Relaxed structures: MgTe

A uniaxial stress strained MgTe along [001]. Positive strain is tensile. The atoms and the rest of the lattice relaxed, so that the only stress is the imposed one.

MgTe (F-43m), +0.8% uniaxial strain along [001], relaxed in r2SCAN (VASP):
{"group": "I-4m2", "cell": {"a": 4.553, "c": 6.515}, "sites": [["Mg", "2a", 0, 0, 0], ["Te", "2d", 0, 0.5, 0.75]]}

MgTe (F-43m), +0.8% uniaxial strain along [001], relaxed in PBEsol (Quantum ESPRESSO):
{"group": "I-4m2", "cell": {"a": 4.538, "c": 6.49}, "sites": [["Mg", "2a", 0, 0, 0], ["Te", "2d", 0, 0.5, 0.75]]}

MgTe (F-43m), +1.6% uniaxial strain along [001], relaxed in r2SCAN (VASP):
{"group": "I-4m2", "cell": {"a": 4.538, "c": 6.566}, "sites": [["Mg", "2a", 0, 0, 0], ["Te", "2d", 0, 0.5, 0.75]]}

MgTe (F-43m), +1.6% uniaxial strain along [001], relaxed in PBEsol (Quantum ESPRESSO):
{"group": "I-4m2", "cell": {"a": 4.523, "c": 6.542}, "sites": [["Mg", "2a", 0, 0, 0], ["Te", "2d", 0, 0.5, 0.75]]}

MgTe (F-43m), +2.4% uniaxial strain along [001], relaxed in r2SCAN (VASP):
{"group": "I-4m2", "cell": {"a": 4.525, "c": 6.618}, "sites": [["Mg", "2a", 0, 0, 0], ["Te", "2d", 0, 0.5, 0.75]]}

MgTe (F-43m), +2.4% uniaxial strain along [001], relaxed in PBEsol (Quantum ESPRESSO):
{"group": "I-4m2", "cell": {"a": 4.509, "c": 6.593}, "sites": [["Mg", "2a", 0, 0, 0], ["Te", "2d", 0, 0.5, 0.75]]}

MgTe (F-43m), +2.4% uniaxial strain along [001], other dimensions held, relaxed in r2SCAN (VASP):
{"group": "I-4m2", "cell": {"a": 4.57, "c": 6.618}, "sites": [["Mg", "2a", 0, 0, 0], ["Te", "2d", 0, 0.5, 0.75]]}

MgTe (F-43m), +2.4% uniaxial strain along [001], other dimensions held, relaxed in PBEsol (Quantum ESPRESSO):
{"group": "I-4m2", "cell": {"a": 4.553, "c": 6.593}, "sites": [["Mg", "2a", 0, 0, 0], ["Te", "2d", 0, 0.5, 0.75]]}
